Crystal record: VB3Si (P21/c)

The starting structure is that of MnB4 (P21/c), with Mn replaced by V, and the B on one of its sites replaced by Si.

VASP relaxed the atoms and the lattice in PBE, with PBE PAW potentials (B, Si, V_pv), a 520 eV cutoff, Gaussian smearing of 0.1 eV and 5×5×5 k-points along the computed cell's own vectors. The spins are collinear and spin–orbit coupling is left out, so no moment has an orbital part. An atom's moment is the part within a sphere round it, so the atoms' moments needn't add up to the cell's.

Computing times, on virtual CPUs of a shared server
Method | k-points | Work | Runs | Total CPU time
PBE (VASP) | 5×5×5 | 1 cell of 20 atoms, relaxed | 7 | 89 min
A total includes any relaxation, mostly from another method's geometry, and further runs for band edges, spin states, other properties or references, whose cells and meshes can differ.

The PBE formation energy is against the pure elements, each relaxed by the same method, and has no fitted corrections. In a test on known compounds, such values lay typically 0.05 eV per atom from measured enthalpies, and over 0.18 in one case of ten. It doesn't show whether the crystal is stable against other compounds.

The crystal is monoclinic (P21/c). Its 20-atom cell in JSON:
{"lattice_angstrom": [[6.0156, 0.0, -0.1015], [0.0, 5.8866, 0.0], [-2.6346, 0.0, 5.3195]], "species": ["B", "B", "B", "B", "B", "B", "B", "B", "B", "B", "B", "B", "Si", "Si", "Si", "Si", "V", "V", "V", "V"], "fractional": [[0.8359, 0.8043, 0.1108], [0.1641, 0.3043, 0.3892], [0.1641, 0.1957, 0.8892], [0.8359, 0.6957, 0.6108], [0.3794, 0.8296, 0.6458], [0.6206, 0.3296, 0.8542], [0.6206, 0.1704, 0.3542], [0.3794, 0.6704, 0.1458], [0.6544, 0.8595, 0.3254], [0.3456, 0.3595, 0.1746], [0.3456, 0.1405, 0.6746], [0.6544, 0.6405, 0.8254], [0.1641, 0.8657, 0.8311], [0.8359, 0.3657, 0.6689], [0.8359, 0.1343, 0.1689], [0.1641, 0.6343, 0.3311], [0.2654, 0.004, 0.262], [0.7346, 0.504, 0.238], [0.7346, 0.996, 0.738], [0.2654, 0.496, 0.762]]}

Spin moments in μB, in the same order of atoms:
PBE: 0.00 0.00 0.00 0.00 0.00 0.00 0.00 0.00 0.00 0.00 0.00 0.00 0.00 0.00 0.00 0.00 0.00 0.00 0.00 0.00

Net spin moment of the 20-atom cell: PBE gives 0.00 μB
Formation energy: PBE gives −0.178 eV/atom
Volume: PBE gives 9.34 Å³ per atom

In PBE the state given has no atom with a moment of 0.1 μB or more, and no gap or one of under 0.1 eV. Its spins started with sizes of 2.5 μB on V. The crystal was first relaxed from a start with parallel spins, and two other patterns of signs were then tried at that geometry. Both ended with much the same moments as the first. An order that wasn't tried may lie lower. The relaxation kept the symmetry of the atoms and their starting spins. Any distortions of under 0.02 Å were then averaged out.